Relaxed structures: Na3Ag2Cl5

A uniaxial stress strained Na3Ag2Cl5 along [001]. Positive strain is tensile. Indices refer to the conventional cell of the ordered crystal (C2/m). On the cubic axes of the simpler crystal in which Na and Ag aren't told apart, [001] is of the type <111>. The atoms and the rest of the lattice relaxed, so that the only stress is the imposed one.

Na3Ag2Cl5 (C2/m), -0.75% uniaxial strain along [001], relaxed in PBE (GPAW):
{"group": "C2/m", "cell": {"a": 13.129, "b": 4.037, "c": 9.718, "beta": 119.06}, "sites": [["Ag", "4i", 0.1999, 0, 0.2987], ["Cl", "2a", 0, 0, 0], ["Cl", "4i", 0.1023, 0.5, 0.4], ["Cl", "4i", 0.2001, 0, 0.7993], ["Na", "2c", 0, 0, 0.5], ["Na", "4i", 0.0993, 0.5, 0.9013]]}

Na3Ag2Cl5 (C2/m), +0.75% uniaxial strain along [001], relaxed in PBE (GPAW):
{"group": "C2/m", "cell": {"a": 13.124, "b": 4.017, "c": 9.864, "beta": 119.58}, "sites": [["Ag", "4i", 0.2, 0, 0.2986], ["Cl", "2a", 0, 0, 0], ["Cl", "4i", 0.1026, 0.5, 0.4003], ["Cl", "4i", 0.2002, 0, 0.7995], ["Na", "2c", 0, 0, 0.5], ["Na", "4i", 0.0989, 0.5, 0.9008]]}

Na3Ag2Cl5 (C2/m), +1.5% uniaxial strain along [001], relaxed in PBE (GPAW):
{"group": "C2/m", "cell": {"a": 13.122, "b": 4.007, "c": 9.938, "beta": 119.84}, "sites": [["Ag", "4i", 0.2, 0, 0.2986], ["Cl", "2a", 0, 0, 0], ["Cl", "4i", 0.1028, 0.5, 0.4005], ["Cl", "4i", 0.2002, 0, 0.7996], ["Na", "2c", 0, 0, 0.5], ["Na", "4i", 0.0986, 0.5, 0.9005]]}

Na3Ag2Cl5 (C2/m), +1.5% uniaxial strain along [001], other dimensions held, relaxed in PBE (GPAW):
{"group": "C2/m", "cell": {"a": 13.173, "b": 4.027, "c": 9.938, "beta": 119.69}, "sites": [["Ag", "4i", 0.2, 0, 0.2988], ["Cl", "2a", 0, 0, 0], ["Cl", "4i", 0.1029, 0.5, 0.4003], ["Cl", "4i", 0.2004, 0, 0.7993], ["Na", "2c", 0, 0, 0.5], ["Na", "4i", 0.0987, 0.5, 0.9007]]}
